Relaxed structures: GaN

In GaN, a fraction x of the Ga atoms was replaced by B. Every composition used one cell of 8 atoms with 4 of these sites, and the atoms and the lattice relaxed.

GaN (Cmc21), relaxed in r2SCAN (VASP):
{"group": "Cmc2_1", "cell": {"a": 3.189, "b": 5.523, "c": 5.194}, "sites": [["Ga", "4a", 0, 0.3335, 0], ["N", "4a", 0, 0.3332, 0.3768]]}

GaN (started in Cmc21), relaxed in PBEsol (VASP):
{"group": "P6_3mc", "cell": {"a": 3.181, "c": 5.184}, "sites": [["Ga", "2b", "1/3", "2/3", 0.9999], ["N", "2b", "1/3", "2/3", 0.6233]]}

GaN (started in Cmc21), relaxed in LDA (GPAW):
{"group": "P6_3mc", "cell": {"a": 3.196, "c": 5.2}, "sites": [["Ga", "2b", "1/3", "2/3", 0], ["N", "2b", "1/3", "2/3", 0.6232]]}

Ga3BN4 (Cm), unstable to distortion according to a learned potential, relaxed in r2SCAN (VASP):
{"group": "Cm", "cell": {"a": 11.14, "b": 3.049, "c": 5.273, "beta": 116.99}, "sites": [["B", "2a", 0.0056, 0, 0.3556], ["Ga", "2a", 0.0004, 0.5, 0.8264], ["Ga", "2a", 0.2408, 0.5, 0.4057], ["Ga", "2a", 0.2586, 0, 0.9249], ["N", "2a", 0.1657, 0, 0.5063], ["N", "2a", 0.1891, 0.5, 0.0163], ["N", "2a", 0.4397, 0.5, 0.5682], ["N", "2a", 0.4538, 0, 0.1502]]}

Ga3BN4 (Cm), unstable to distortion according to a learned potential, relaxed in PBEsol (VASP):
{"group": "Cm", "cell": {"a": 11.128, "b": 3.034, "c": 5.261, "beta": 117.02}, "sites": [["B", "2a", 0.005, 0, 0.3537], ["Ga", "2a", 0.0005, 0.5, 0.8266], ["Ga", "2a", 0.2412, 0.5, 0.4065], ["Ga", "2a", 0.2588, 0, 0.9245], ["N", "2a", 0.1654, 0, 0.506], ["N", "2a", 0.1891, 0.5, 0.0166], ["N", "2a", 0.4396, 0.5, 0.5677], ["N", "2a", 0.4542, 0, 0.1519]]}

GaBN2 (Cm), relaxed in r2SCAN (VASP):
{"group": "Cm", "cell": {"a": 10.599, "b": 2.849, "c": 5.058, "beta": 117.05}, "sites": [["B", "2a", 0.2543, 0, 0.5921], ["B", "2a", 0.4958, 0.5, 0.6456], ["Ga", "2a", 0.0067, 0.5, 0.1735], ["Ga", "2a", 0.2442, 0.5, 0.076], ["N", "2a", 0.1715, 0, 0.8004], ["N", "2a", 0.2059, 0.5, 0.4104], ["N", "2a", 0.4342, 0, 0.7437], ["N", "2a", 0.441, 0.5, 0.312]]}

GaBN2 (Cm), relaxed in PBEsol (VASP):
{"group": "Cm", "cell": {"a": 10.564, "b": 2.838, "c": 5.048, "beta": 116.96}, "sites": [["B", "2a", 0.2543, 0, 0.5921], ["B", "2a", 0.4957, 0.5, 0.6467], ["Ga", "2a", 0.0071, 0.5, 0.1732], ["Ga", "2a", 0.2443, 0.5, 0.076], ["N", "2a", 0.1709, 0, 0.7993], ["N", "2a", 0.2064, 0.5, 0.4115], ["N", "2a", 0.4341, 0, 0.7429], ["N", "2a", 0.4409, 0.5, 0.312]]}

GaBN2 (Cm), relaxed in LDA (GPAW):
{"group": "Cm", "cell": {"a": 10.554, "b": 2.834, "c": 5.063, "beta": 116.86}, "sites": [["B", "2a", 0.0042, 0, 0.3541], ["B", "2a", 0.2456, 0.5, 0.4075], ["Ga", "2a", 0.2565, 0, 0.9246], ["Ga", "2a", 0.4927, 0, 0.8284], ["N", "2a", 0.0588, 0, 0.6835], ["N", "2a", 0.0661, 0.5, 0.2593], ["N", "2a", 0.2919, 0, 0.5831], ["N", "2a", 0.3306, 0.5, 0.2059]]}

GaB3N4 (Cm), relaxed in PBEsol (VASP):
{"group": "Cm", "cell": {"a": 10.06, "b": 2.685, "c": 4.762, "beta": 116.68}, "sites": [["B", "2a", 0.0111, 0.5, 0.1888], ["B", "2a", 0.245, 0, 0.5853], ["B", "2a", 0.4983, 0.5, 0.6594], ["Ga", "2a", 0.2524, 0.5, 0.0821], ["N", "2a", 0.1691, 0, 0.7997], ["N", "2a", 0.1853, 0.5, 0.3829], ["N", "2a", 0.4355, 0, 0.7677], ["N", "2a", 0.457, 0.5, 0.2878]]}
